Trigonal AuCuBr6 from first principles

AuCuBr6 was built from AuCuF6 (R-3) by replacing F by Br, then rearranging the Cu and Au atoms into a pattern of space group P3.

Method
r2SCAN: meta-GGA DFT (VASP), gave the structure
PBEsol: plane-wave DFT (VASP), relaxed for itself

Computing times, on virtual CPUs of a shared Intel Xeon server
Method | k-points | One run
r2SCAN (VASP) | 6×6×2 | not given
r2SCAN (GPAW) | 6×6×2 | 26 min on 8 CPUs
PBEsol (VASP) | 6×6×2 | not given
mBEEF (VASP) | 6×6×2 | not given
PBEsol+DMFT (w2dynamics) | 6×6×2 | not given
One run is the wall time to compute the 24-atom cell from scratch, at fixed geometry with those k-points, plus any analysis of its bands, orbitals and charges, which differs between methods. DMFT's k-points and times are for primitive cells, which can have fewer atoms, and one run covers its bands and all the iterations of its loop.

A machine-learned potential finds that this structure, once disturbed, distorts and gains at least 78 meV per atom. The formation energy's elemental references include the Br2 molecule. The density of states is a broadened average over interpolated bands, and can be 20% or more from the value at the Fermi level itself.

Structure
data_AuCuBr6
_symmetry_space_group_name_H-M 'P3'
_symmetry_Int_Tables_number 143
_cell_length_a 6.582
_cell_length_b 6.582
_cell_length_c 17.244
_cell_angle_alpha 90
_cell_angle_beta 90
_cell_angle_gamma 120
loop_
_atom_site_label
_atom_site_fract_x
_atom_site_fract_y
_atom_site_fract_z
Br1 0.333 0.0251 0.4211
Br2 0.0276 0.3293 0.0753
Br3 0.3552 0.0032 0.742
Br4 0.2895 0.3343 0.5817
Br5 0.6542 0.0001 0.2479
Br6 0.3342 0.313 0.9128
Cu1 0 0 0.9924
Cu2 0.3333 0.6667 0.6621
Au1 0.6667 0.3333 0.3348
Cu3 0 0 0.5026
Au2 0.3333 0.6667 0.1607
Au3 0.6667 0.3333 0.8279

Stability
At 0 K, the machine-learned potential PET-OMAD-S finds no imaginary vibration at the zone centre. In r2SCAN another ordering, of space group R-3, lies 12 meV/atom lower.

Properties
Property | r2SCAN | PBEsol
Formation energy (eV/atom) | −0.256 | −0.231
Volume per atom (Å³) | 26.96 | 26.00
Density of states within 0.4 eV of E_F (states/eV per atom) | 0.75 | 0.78

It has no band gap in r2SCAN, and the states at the Fermi level are mainly Br p and Cu d. Local-orbital LDA in the program SIESTA disagrees on the density of states within 0.4 eV of E_F, giving 1.04 states/eV per atom. Dynamical mean-field theory (PBEsol+DMFT in w2dynamics; U = 9.4 eV and J = 0.98 eV on Cu d; a static U of 3 eV on Br p) describes the paramagnet at 600 K. Such results depend on U and J, and some true Mott insulators stay metals. The paramagnet is a semimetal, or has a gap too narrow to survive at this temperature. It has no large unscreened d moment.